Computed properties of Ti4SnS7Se3 (P3m1)

Ti4SnS7Se3 was built from Hf4SnS7Se3 (P3m1; itself made from HfS2 by substitution) by replacing Hf by Ti.

Structure relaxed by r2SCAN+D3(BJ) in the program VASP. Also run on that structure: vdW-DF3-opt2 (Quantum ESPRESSO). Relaxed separately: rev-vdW-DF2 (VASP).

Computing times, on virtual CPUs of a shared AMD EPYC server
Method | k-points | One run
r2SCAN+D3(BJ) (VASP) | 10×10×1 | not given
r2SCAN+D3(BJ) (GPAW) | 10×10×1 | 3.4 min on 8 CPUs
rev-vdW-DF2 (VASP) | 10×10×1 | not given
vdW-DF3-opt2 (Quantum ESPRESSO) | 10×10×1 | not given
One run is the wall time to compute the 15-atom cell from scratch, at fixed geometry with those k-points, plus any analysis of its bands, orbitals and charges, which differs between methods.

The formation energy's elemental references include the S8 molecule. vdW-DF3-opt2 is a nonlocal van der Waals functional of the third generation, whose exchange and kernel were fitted together to molecular dimers. The density of states is a broadened average over interpolated bands, and can be 20% or more from the value at the Fermi level itself.

Method | Formation energy (eV/atom) | Volume per atom (Å³) | Density of states within 0.4 eV of E_F (states/eV per atom)
r2SCAN+D3(BJ) | −1.279 | 20.76 | 0.24
rev-vdW-DF2 | −1.165 | 20.54 | 0.32
vdW-DF3-opt2 | n/a | n/a | 0.31

It has no band gap in r2SCAN+D3(BJ), and the states at the Fermi level are mainly Ti d.

The crystal is trigonal (P3m1). Its primitive cell in extended XYZ format, in Å:
15
Lattice="3.5072 0 0 -1.7536 3.0373 0 0 0 29.2328" pbc="T T T"
S 1.754 1.012 4.612
S 1.754 1.012 10.224
S 0 2.025 7.341
S 0 2.025 12.952
S 1.754 1.012 21.766
S 0 2.025 18.802
S 1.754 1.012 27.994
Se 0 2.025 1.656
Se 1.754 1.012 15.908
Se 0 2.025 24.957
Sn 0 0 23.284
Ti 0 0 0.084
Ti 0 0 5.979
Ti 0 0 11.586
Ti 0 0 17.484